Crystal record: BaRuPO6 (P312)

BaRuPO6 was derived from BaRuBiO6 (P312) by replacing Bi by P.

Method
We optimised the atoms and lattice with plane-wave r2SCAN in our DFT code, keeping the symmetry. We then ran PBEsol+SOC (VASP) on the result. For comparison we relaxed it with the hybrid HSE06 (our DFT code) and PBEsol (our DFT code).

Computing times, on virtual CPUs of a shared AMD EPYC server
Method | k-points | One run
r2SCAN (our DFT code) | 7×7×6 | 78 s on 1 CPU
PBEsol (our DFT code) | 7×7×6 | 57 s on 1 CPU
PBEsol+SOC (VASP) | 7×7×6 | not given
MS-B86bl (VASP) | 7×7×6 | not given
HSE06 (our DFT code) | 3×3×3 | 53 s on 1 CPU
PBEsol+DMFT (w2dynamics) | 8×8×6 | not given
One run is the wall time to compute the 9-atom cell from scratch, at fixed geometry with those k-points, plus any analysis of its bands, orbitals and charges, which differs between methods. Semilocal runs correct the energies, forces and stresses of HSE06 (our DFT code) for a coarse k-mesh, and a single run's time leaves them out. DMFT's k-points and times are for primitive cells, which can have fewer atoms, and one run covers its bands and all the iterations of its loop.

The formation energy's elemental references include orthorhombic P. The HSE06 k-mesh is coarse, which can put its gap about 0.05 eV off. The density of states is a broadened average over interpolated bands, and can be 20% or more from the value at the Fermi level itself. Bulk BaRuPO6 was computed with parallel spins. At its relaxed geometry under PBEsol, the lower of two antiparallel starts ends about 40 meV per magnetic atom lower, so the moment, gap and stability given are not the ground state's.

Properties
Property | r2SCAN | HSE06 | PBEsol | PBEsol+SOC
Band gap (eV) | 0.30 | 1.52 | 0.00 | 0.00
Formation energy (eV/atom) | −2.047 | −1.927 | −1.939 | n/a
Spin moment per atom (μB) | 0.33 | 0.33 | 0.30 | 0.29
Volume per atom (Å³) | 13.46 | 13.32 | 13.31 | n/a
Bulk modulus (GPa) | n/a | n/a | 121 | n/a
Density of states at E_F (states/eV per atom) | n/a | n/a | 0.33 | 0.32

In r2SCAN the valence edge is mainly O p and Ru d; the conduction edge is mainly Ru d. Local-orbital PBEsol in the program CP2K has no result, as it failed a test of convergence. Dynamical mean-field theory (PBEsol+DMFT in w2dynamics; U = 4.8 eV and J = 0.62 eV on Ru d; a static U of 8 eV on O p and 2 eV on P p) describes the paramagnet at 600 K. Such results depend on U and J, and a gap is typically 0.6 eV off. The paramagnet is an insulator, whose states are 44% Ru d just below the gap and 77% just above. It has a gap of about 1.1 eV and unscreened d moments of up to 2.5 μB.

Stability
At 0 K, r2SCAN finds no imaginary vibration at the zone centre.

Structure
{"space_group": "P312 (No. 149)", "abc_angstrom": [4.929, 4.929, 5.76], "angles": [90, 90, 120], "sites": [["O", "6l", 0.0357, 0.6377, 0.3278], ["Ru", "1f", 0.6667, 0.3333, 0.5], ["Ba", "1a", 0, 0, 0], ["P", "1d", 0.3333, 0.6667, 0.5]]}